IrNi3SiGe (P-6m2)

This crystal was modelled from CoNi3SiGe (P-6m2; itself made from Ni2Si by substitution) by replacing Co by Ir.

How was it computed?
Structure relaxed by r2SCAN in the program VASP. Also run on that structure: the hybrid HSE06 (VASP). Relaxed separately: PBEsol (VASP).

Computing times, on virtual CPUs of a shared Intel Xeon server
Method | k-points | One run
r2SCAN (VASP) | 10×10×7 | not given
PBEsol (VASP) | 10×10×7 | not given
rSCAN (GPAW) | 10×10×7 | 2.1 min on 6 CPUs
HSE06 (VASP) | 8×8×6 | not given
RPA@r2SCAN (VASP) | n/a | not given
One run is the wall time to compute the 6-atom cell from scratch, at fixed geometry with those k-points, plus any analysis of its bands, orbitals and charges, which differs between methods. HSE06 (VASP) takes its exact exchange from every second k-point along each axis. The RPA's time for a cell covers about twenty starts of its program, on the primitive cell and several k-meshes, which count as one run.

A machine-learned potential finds that this structure, once disturbed, distorts and gains at least 87 meV per atom. The properties listed below are for a state with no moment on Ni. Optical values are for the mean permittivity over polarisations, from direct transitions, broadened by 0.1 eV or more, and lack excitons, local fields and phonons. They have a k-mesh of their own (16×16×12), which can leave them a few per cent off. Free electrons have Gaussian fillings of 0.2 eV here, and an assumed damping of 0.1 eV. In tests on known metals, the reflectance of orange or red light was typically 5 points off, but up to 30 in coloured ones such as copper and gold. In tests on known crystals, the index and extinction at 193 nm were typically 0.1 off, and at times 0.6. HSE06 tends to make a metal's bands too wide and its moments too large, so a GGA is often nearer to measurement. The density of states is a broadened average over interpolated bands, and can be 20% or more from the value at the Fermi level itself.

Where are the atoms?
data_IrNi3SiGe
_symmetry_space_group_name_H-M 'P-6m2'
_symmetry_Int_Tables_number 187
_cell_length_a 4.059
_cell_length_b 4.059
_cell_length_c 5.122
_cell_angle_alpha 90
_cell_angle_beta 90
_cell_angle_gamma 120
loop_
_atom_site_label
_atom_site_fract_x
_atom_site_fract_y
_atom_site_fract_z
Si1 0.3333 0.6667 0.5
Ir1 0.3333 0.6667 0
Ni1 0.6667 0.3333 0.5
Ni2 0 0 0.2669
Ge1 0.6667 0.3333 0

What does the calculation predict?
Formation energy (eV/atom): r2SCAN gives −0.269, PBEsol gives −0.337
Volume per atom (Å³): r2SCAN gives 12.18, PBEsol gives 12.08
Reflectance at 589 nm (%): r2SCAN gives 50.8, PBEsol gives 51.1
Refractive index at 589 nm: r2SCAN gives 2.67, PBEsol gives 2.67
Extinction coefficient at 193 nm: r2SCAN gives 2.10, PBEsol gives 2.25
Density of states at E_F (states/eV per atom): r2SCAN gives 0.57, HSE06 gives 0.36, PBEsol gives 0.59

It has no band gap in r2SCAN, and the states at the Fermi level are mainly Ni d. It has none in HSE06 either.

What is known of its stability?
At 0 K, the machine-learned potential PET-OMat-S finds it unstable against strain. The RPA's numerical error is about 5 meV per atom in a crystal with a clear gap and 15 in one without, or at times three times that, so it doesn't resolve smaller differences. Its formation energies count from magnetic elements whose own energies can be 0.1 to 0.2 eV per atom off. In RPA@r2SCAN (VASP), at the r2SCAN geometry, this crystal's formation energy from the elements is −0.225 eV/atom.